Crystal record: LiZrAsO5 (C2/c)

This crystal was derived from AgZrPO5 (C2/c) by replacing Ag by K, then replacing P by As, then replacing K by Li.

Structure relaxed by r2SCAN in a DFT program. Relaxed separately: the hybrid HSE06, PBEsol and the hybrid r2SCAN0+SOC.

Computing times, on virtual CPUs of a shared AMD EPYC server
Method | k-points | One run
r2SCAN | 4×4×4 | 51 s on 1 CPU
PBEsol | 4×4×4 | 27 s on 1 CPU
r2SCAN+rVV10 | 4×4×4 | 23 s on 1 CPU
HSE06 | 3×3×3 | 57 s on 1 CPU
r2SCAN0+SOC | 3×3×3 | 2.2 min on 6 CPUs
One run is the wall time to compute the 16-atom cell from scratch, at fixed geometry with those k-points, plus any analysis of its bands, orbitals and charges, which differs between methods. Semilocal runs correct the energies, forces and stresses of HSE06 and r2SCAN0+SOC for a coarse k-mesh, and a single run's time leaves them out.

The cell's proportions changed by 25% as it relaxed. r2SCAN0 is a global hybrid on r2SCAN. r2SCAN0 typically makes a semiconductor's gap 0.7 eV too wide. The HSE06 k-mesh is coarse, which can put its gap about 0.05 eV off.

data_LiZrAsO5
_symmetry_space_group_name_H-M 'C2/c'
_symmetry_Int_Tables_number 15
_cell_length_a 7.827
_cell_length_b 8.227
_cell_length_c 7.616
_cell_angle_alpha 90
_cell_angle_beta 118.99
_cell_angle_gamma 90
loop_
_atom_site_label
_atom_site_fract_x
_atom_site_fract_y
_atom_site_fract_z
O1 0 0.0805 0.75
O2 0.0025 0.2506 0.0691
O3 0.3123 0.0009 0.653
As1 0 0.3665 0.25
Zr1 0 0 0
Li1 0 0.6914 0.25

Li has 3 O at 1.88 to 2.04 Å; Zr has 6 O at 2.02 to 2.14 Å; As has 4 O at 1.68 to 1.69 Å.

Property | r2SCAN | HSE06 | PBEsol | r2SCAN0+SOC
Band gap (eV) | 4.45 | 5.71 | 3.66 | 6.92
Formation energy (eV/atom) | −2.465 | −2.379 | −2.312 | n/a
Volume per atom (Å³) | 13.41 | 13.37 | 13.39 | 13.19
Harmonic-mean electron mass (m_e) | 0.644 | 0.615 | 0.636 | n/a
Mean electronic permittivity | 3.33 | n/a | 3.61 | n/a
Highest TO phonon at Γ (cm⁻¹) | 927 | 946 | 904 | n/a

In r2SCAN the gap is direct; the valence edge is mainly O p.

At 0 K, r2SCAN finds it unstable, with imaginary vibration at the zone centre (down to 137i cm⁻¹).